Relaxed structures: Nb3Ga

Superlattices of Nb3Ga and Nb3Al were built with (001) interfaces. Each has n planes of Ga and then n of Al, and n was varied. Each stands free: its atoms and lattice relaxed, so the two kinds of layer share one in-plane lattice. The two pure crystals are given unstrained, in the same structure.

Nb6AlGa (Pm-3), 1 + 1 superlattice, relaxed in PBEsol (GPAW):
{"group": "Pm-3", "cell": {"a": 5.128}, "sites": [["Al", "1b", 0.5, 0.5, 0.5], ["Ga", "1a", 0, 0, 0], ["Nb", "6f", 0, 0.5, 0.2536]]}
